Sr3Mn2P2As2 (C2/c)

The starting structure is that of Sr3Al2As4 (C2/c), with Al replaced by Mn, and the As on one of its sites replaced by P.

Method
VASP relaxed the atoms and the lattice in PBE, with PBE PAW potentials (P, Mn_pv, As, Sr_sv), a 520 eV cutoff, Gaussian smearing of 0.1 eV and 4×4×4 k-points along the computed cell's own vectors. The spins are collinear and spin–orbit coupling is left out, so no moment has an orbital part. An atom's moment is the part within a sphere round it, so the atoms' moments needn't add up to the cell's. In a test, such moments on V to Ni lay typically 0.2 to 0.4 μB from measured ordered moments. In a test, a search of spin orders like the one below ended with antiparallel spins for three in four known antiferromagnets, and with parallel ones for seven in eight ferromagnets.

Computing times, on virtual CPUs of a shared server
Method | k-points | Work | Runs | Total CPU time
PBE (VASP) | 4×4×4 | 1 cell of 18 atoms, relaxed | 8 | 7 h
A total includes any relaxation, mostly from another method's geometry, and further runs for band edges, spin states, other properties or references, whose cells and meshes can differ.

The atoms moved far, or the cell changed much in shape, as it relaxed. So its bonds may not be those of the starting structure. The PBE formation energy is against the pure elements, each relaxed by the same method, and has no fitted corrections. In a test on known compounds, such values lay typically 0.05 eV per atom from measured enthalpies, and over 0.18 in one case of ten. It doesn't show whether the crystal is stable against other compounds.

Structure
The crystal is monoclinic (C2/c). Its 18-atom cell in extended XYZ format, in Å:
18
Lattice="6.2094 -5.0813 -0.5581 6.2094 5.0813 -0.5581 -0.6271 0 7.2629" pbc="T T T"
P 4.158 -3.176 6.611
P 7.32 -3.176 3.167
P 7.634 3.176 -0.464
P 4.471 3.176 2.979
Mn 8.157 1.326 6.06
Mn 3.321 1.326 3.718
Mn 3.635 -1.326 0.086
Mn 8.471 -1.326 2.429
As 8.022 0.664 3.711
As 3.456 0.664 6.068
As 3.77 -0.664 2.436
As 8.335 -0.664 0.079
Sr 10.483 1.247 1.797
Sr 1.623 1.247 0.719
Sr 1.309 -1.247 4.35
Sr 10.169 -1.247 5.428
Sr 5.739 -1.1 4.889
Sr 6.053 1.1 1.258

Spin moments in μB, in the same order of atoms:
PBE: 0.02 0.02 −0.02 −0.02 2.76 2.76 −2.75 −2.75 0.02 0.02 −0.02 −0.02 0.00 0.00 0.00 0.00 0.01 −0.01

Results
Property | Method and value
Net spin moment of the 18-atom cell | PBE gives 0.01 μB
Formation energy | PBE gives −0.777 eV/atom
Volume | PBE gives 25.26 Å³ per atom

In PBE the state given has antiparallel spins that cancel, and no gap or one of under 0.1 eV. Its spins started with sizes of 4 μB on Mn. The crystal was first relaxed from a start with parallel spins, and two other patterns of signs were then tried at that geometry. The lower lay 70 meV per atom of Mn below the first state, so it was relaxed in its turn and is the one given. The first had parallel spins, with a net moment of 12.00 μB for this cell. An order that wasn't tried may lie lower. The relaxation kept the symmetry of the atoms and their starting spins. Any distortions of under 0.02 Å were then averaged out.